Relaxed structures: Mg5Pd4Pt

Shear strain was applied to Mg5Pd4Pt between [100] and [001]. The strain is the decrease of the right angle between them, in hundredths of a radian. Only the atoms relaxed in the strained cells.

Mg5Pd4Pt (P4/mmm), relaxed in mBEEF (VASP):
{"group": "P4/mmm", "cell": {"a": 3.023, "c": 16.813}, "sites": [["Mg", "1a", 0, 0, 0], ["Mg", "2g", 0, 0, 0.2008], ["Mg", "2g", 0, 0, 0.4015], ["Pd", "2h", 0.5, 0.5, 0.1003], ["Pd", "2h", 0.5, 0.5, 0.3003], ["Pt", "1d", 0.5, 0.5, 0.5]]}

Mg5Pd4Pt (P4/mmm), +1.12% shear strain between [100] and [001], relaxed in r2SCAN (VASP):
{"group": "P2/m", "cell": {"a": 3.041, "b": 3.041, "c": 16.851, "beta": 90.64}, "sites": [["Mg", "1a", 0, 0, 0], ["Mg", "2m", 0.0007, 0, 0.7995], ["Mg", "2m", 0.0012, 0, 0.5989], ["Pd", "2n", 0.4992, 0.5, 0.2998], ["Pd", "2n", 0.4997, 0.5, 0.1001], ["Pt", "1h", 0.5, 0.5, 0.5]]}

Mg5Pd4Pt (P4/mmm), +1.12% shear strain between [100] and [001], relaxed in PBEsol (VASP):
{"group": "P2/m", "cell": {"a": 3.022, "b": 3.022, "c": 16.925, "beta": 90.64}, "sites": [["Mg", "1a", 0, 0, 0], ["Mg", "2m", 0.0008, 0, 0.7996], ["Mg", "2m", 0.0012, 0, 0.5992], ["Pd", "2n", 0.4991, 0.5, 0.2997], ["Pd", "2n", 0.4996, 0.5, 0.1], ["Pt", "1h", 0.5, 0.5, 0.5]]}

Mg5Pd4Pt (P4/mmm), +1.12% shear strain between [100] and [001], relaxed in mBEEF (VASP):
{"group": "P2/m", "cell": {"a": 3.023, "b": 3.023, "c": 16.812, "beta": 90.64}, "sites": [["Mg", "1a", 0, 0, 0], ["Mg", "2m", 0.0007, 0, 0.7993], ["Mg", "2m", 0.0012, 0, 0.5986], ["Pd", "2n", 0.4992, 0.5, 0.3003], ["Pd", "2n", 0.4997, 0.5, 0.1002], ["Pt", "1h", 0.5, 0.5, 0.5]]}

Mg5Pd4Pt (P4/mmm), +2.25% shear strain between [100] and [001], relaxed in r2SCAN (VASP):
{"group": "P2/m", "cell": {"a": 3.041, "b": 3.041, "c": 16.852, "beta": 91.29}, "sites": [["Mg", "1a", 0, 0, 0], ["Mg", "2m", 0.0014, 0, 0.7995], ["Mg", "2m", 0.0024, 0, 0.5989], ["Pd", "2n", 0.4984, 0.5, 0.2998], ["Pd", "2n", 0.4994, 0.5, 0.1001], ["Pt", "1h", 0.5, 0.5, 0.5]]}

Mg5Pd4Pt (P4/mmm), +2.25% shear strain between [100] and [001], relaxed in PBEsol (VASP):
{"group": "P2/m", "cell": {"a": 3.022, "b": 3.022, "c": 16.926, "beta": 91.29}, "sites": [["Mg", "1a", 0, 0, 0], ["Mg", "2m", 0.0014, 0, 0.7996], ["Mg", "2m", 0.0023, 0, 0.5992], ["Pd", "2n", 0.4983, 0.5, 0.2997], ["Pd", "2n", 0.4993, 0.5, 0.1], ["Pt", "1h", 0.5, 0.5, 0.5]]}

Mg5Pd4Pt (P4/mmm), +2.25% shear strain between [100] and [001], relaxed in mBEEF (VASP):
{"group": "P2/m", "cell": {"a": 3.024, "b": 3.023, "c": 16.813, "beta": 91.29}, "sites": [["Mg", "1a", 0, 0, 0], ["Mg", "2m", 0.0014, 0, 0.7993], ["Mg", "2m", 0.0025, 0, 0.5986], ["Pd", "2n", 0.4983, 0.5, 0.3003], ["Pd", "2n", 0.4994, 0.5, 0.1002], ["Pt", "1h", 0.5, 0.5, 0.5]]}

Mg5Pd4Pt (P4/mmm), +3.38% shear strain between [100] and [001], relaxed in r2SCAN (VASP):
{"group": "P2/m", "cell": {"a": 3.041, "b": 3.041, "c": 16.853, "beta": 91.94}, "sites": [["Mg", "1a", 0, 0, 0], ["Mg", "2m", 0.002, 0, 0.7995], ["Mg", "2m", 0.0035, 0, 0.5989], ["Pd", "2n", 0.4977, 0.5, 0.2998], ["Pd", "2n", 0.4991, 0.5, 0.1001], ["Pt", "1h", 0.5, 0.5, 0.5]]}

Mg5Pd4Pt (P4/mmm), +3.38% shear strain between [100] and [001], relaxed in PBEsol (VASP):
{"group": "P2/m", "cell": {"a": 3.022, "b": 3.022, "c": 16.927, "beta": 91.94}, "sites": [["Mg", "1a", 0, 0, 0], ["Mg", "2m", 0.0021, 0, 0.7996], ["Mg", "2m", 0.0034, 0, 0.5992], ["Pd", "2n", 0.4975, 0.5, 0.2997], ["Pd", "2n", 0.499, 0.5, 0.1], ["Pt", "1h", 0.5, 0.5, 0.5]]}

Mg5Pd4Pt (P4/mmm), +3.38% shear strain between [100] and [001], relaxed in mBEEF (VASP):
{"group": "P2/m", "cell": {"a": 3.024, "b": 3.023, "c": 16.814, "beta": 91.94}, "sites": [["Mg", "1a", 0, 0, 0], ["Mg", "2m", 0.002, 0, 0.7993], ["Mg", "2m", 0.0037, 0, 0.5986], ["Pd", "2n", 0.4975, 0.5, 0.3003], ["Pd", "2n", 0.4991, 0.5, 0.1002], ["Pt", "1h", 0.5, 0.5, 0.5]]}
